CuAlO2 (R3m)

This crystal was modelled from CuGaO2 (R3m; itself made from ZnO by substitution) by replacing Ga by Al.

Method
The geometry is from PBE (VASP, 520 eV cutoff) under symmetry constraints. Values from the machine-learned potential SevenNet-0 follow a separate relaxation.

Computing times, on virtual CPUs of a shared server
Method | k-points | One run
PBE (VASP) | 12×12×12 | 91 s on 1 CPU
r2SCAN (VASP) | 12×12×12 | 7.6 min on 1 CPU
SevenNet-0 | n/a | under 1 s on 1 CPU
One run is the wall time to compute the 4-atom cell from scratch, at fixed geometry with those k-points, plus any analysis of its bands, orbitals and charges, which differs between methods.

A machine-learned potential finds that this structure, once disturbed, distorts and gains at least 21 meV per atom.

Structure
Trigonal, R3m (No. 160, hexagonal axes), with a = 3.128 Å, c = 16.277 Å
O 3a (0, 0, 0.3611), 3a (0, 0, 0.8906)
Cu 3a (0, 0, 0.5016)
Al 3a (0, 0, 0.9967)

Al has 4 O at 1.73 to 1.88 Å; Cu has 4 O at 2.02 to 2.29 Å.

Properties
Property | PBE | SevenNet-0
Formation energy (eV/atom) | −1.649 | −1.676
Volume per atom (Å³) | 11.49 | 11.31
Bulk modulus (GPa) | n/a | 125

It has no band gap in PBE.

Experiment
A sample of this composition has been made, with a cell that fits R-3m (Kang et al., 2024).

Stability
At 0 K, SevenNet-0 finds it unstable, with imaginary vibration in a supercell of 16 atoms (down to 83i cm⁻¹).